Relaxed structures: TaIr8

Films of TaIr8 were cut with (100) or (110) faces. Each has the bulk's composition, and bare surfaces. Indices refer to the conventional cell of the ordered crystal (I4/mmm). On the cubic axes of the simpler crystal in which Ta and Ir aren't told apart, (100) is of the type {110} and (110) is of the type {100}. The in-plane lattice was held at the bulk's, and all atoms relaxed.

The (100) surface of TaIr8 (I4/mmm), 8.2 Å film, relaxed in r2SCAN (VASP):
18
Lattice="8.235 0 0 0 3.8768 0 0 0 19.8314" pbc="T T F"
Ir 0 0 6.631
Ir 2.756 0 6.577
Ir 5.479 0 6.577
Ta 4.118 1.938 7.814
Ir 1.366 1.938 7.889
Ir 6.869 1.938 7.889
Ir 0 0 9.222
Ir 2.775 0 9.183
Ir 5.46 0 9.183
Ir 1.342 1.938 10.648
Ir 4.118 1.938 10.61
Ir 6.893 1.938 10.648
Ir 2.751 0 11.942
Ir 5.484 0 11.942
Ta 0 0 12.017
Ir 4.118 1.938 13.2
Ir 1.361 1.938 13.254
Ir 6.874 1.938 13.254

The (100) surface of TaIr8 (I4/mmm), 8.2 Å film, relaxed in PBEsol (Quantum ESPRESSO):
18
Lattice="8.1827 0 0 0 3.854 0 0 0 19.8314" pbc="T T F"
Ir 2.734 0 6.602
Ir 5.449 0 6.602
Ir 0 0 6.65
Ta 4.091 1.927 7.815
Ir 1.354 1.927 7.902
Ir 6.829 1.927 7.902
Ir 0 0 9.233
Ir 2.75 0 9.2
Ir 5.433 0 9.2
Ir 1.342 1.927 10.631
Ir 4.091 1.927 10.598
Ir 6.841 1.927 10.631
Ir 2.737 0 11.929
Ir 5.445 0 11.929
Ta 0 0 12.017
Ir 1.358 1.927 13.229
Ir 4.091 1.927 13.181
Ir 6.825 1.927 13.229

The (110) surface of TaIr8 (I4/mmm), 11.6 Å film, relaxed in r2SCAN (VASP):
18
Lattice="6.1372 0.0012 0 -1.2252 3.6781 0 0 0 22.6491" pbc="T T F"
Ir 0 0 6.551
Ir 3.662 1.22 6.584
Ir 1.25 2.46 6.584
Ir 1.821 0.607 8.414
Ta -0.613 1.839 8.38
Ir 3.091 3.073 8.414
Ir 0 0 10.337
Ir 3.683 1.227 10.355
Ir 1.229 2.452 10.355
Ir 1.842 0.613 12.294
Ir -0.613 1.839 12.313
Ir 3.071 3.066 12.294
Ir 3.703 1.234 14.235
Ir 1.209 2.446 14.235
Ta 0 0 14.269
Ir 1.863 0.621 16.065
Ir -0.613 1.839 16.098
Ir 3.049 3.059 16.065

The (110) surface of TaIr8 (I4/mmm), 11.6 Å film, relaxed in PBEsol (Quantum ESPRESSO):
18
Lattice="6.0985 0.0003 0 -1.218 3.6564 0 0 0 22.6491" pbc="T T F"
Ir 0 0 6.577
Ir 3.641 1.213 6.605
Ir 1.239 2.444 6.605
Ir 1.817 0.605 8.433
Ta -0.609 1.828 8.392
Ir 3.063 3.052 8.433
Ir 0 0 10.349
Ir 3.661 1.219 10.359
Ir 1.22 2.437 10.359
Ir 1.829 0.609 12.29
Ir -0.609 1.828 12.3
Ir 3.052 3.048 12.29
Ir 3.672 1.223 14.216
Ir 1.208 2.433 14.216
Ta 0 0 14.257
Ir 1.848 0.616 16.044
Ir 3.032 3.041 16.044
Ir -0.609 1.828 16.072
